Relaxed structures: PbTiO3

In PbTiO3, one Pb atom in 8 was replaced by Zr or Ta. All runs used one cell of 40 atoms, in which the atoms and the lattice relaxed.

Zr substituting for Pb in PbTiO3 (P4mm), 1 in 8, relaxed in r2SCAN:
{"group": "I4mm", "cell": {"a": 10.812, "c": 9.005}, "sites": [["O", "8c", 0.1176, 0.1176, 0.8167], ["O", "8c", 0.1251, 0.1251, 0.3312], ["O", "8d", 0, 0.1948, 0.0716], ["O", "8d", 0, 0.2527, 0.5614], ["O", "16e", 0.1264, 0.3727, 0.8088], ["Pb", "2a", 0, 0, 0.5037], ["Pb", "4b", 0, 0.5, 0.47], ["Pb", "8c", 0.2461, 0.2461, 0.9883], ["Ti", "8d", 0, 0.2376, 0.2649], ["Ti", "8d", 0, 0.253, 0.7549], ["Zr", "2a", 0, 0, 0.9546]]}

Zr substituting for Pb in PbTiO3 (P4mm), 1 in 8, relaxed in PBEsol:
{"group": "I4mm", "cell": {"a": 10.812, "c": 8.771}, "sites": [["O", "8c", 0.1173, 0.1173, 0.8128], ["O", "8c", 0.1255, 0.1255, 0.3326], ["O", "8d", 0, 0.1938, 0.071], ["O", "8d", 0, 0.2549, 0.5544], ["O", "16e", 0.1261, 0.3722, 0.8074], ["Pb", "2a", 0, 0, 0.5079], ["Pb", "4b", 0, 0.5, 0.4747], ["Pb", "8c", 0.2439, 0.2439, 0.9928], ["Ti", "8d", 0, 0.2385, 0.2705], ["Ti", "8d", 0, 0.253, 0.7539], ["Zr", "2a", 0, 0, 0.9561]]}

Zr substituting for Pb in PbTiO3 (P4mm), 1 in 8, relaxed in r2SCAN+rVV10:
{"group": "I4mm", "cell": {"a": 10.845, "c": 8.707}, "sites": [["O", "8c", 0.1175, 0.1175, 0.1885], ["O", "8c", 0.1255, 0.1255, 0.668], ["O", "8d", 0, 0.1959, 0.9311], ["O", "8d", 0, 0.2549, 0.4463], ["O", "16e", 0.1258, 0.3723, 0.1918], ["Pb", "2a", 0, 0, 0.4921], ["Pb", "4b", 0, 0.5, 0.0232], ["Pb", "8c", 0.2443, 0.2443, 0.006], ["Ti", "8d", 0, 0.2386, 0.7291], ["Ti", "8d", 0, 0.2532, 0.2454], ["Zr", "2a", 0, 0, 0.0445]]}
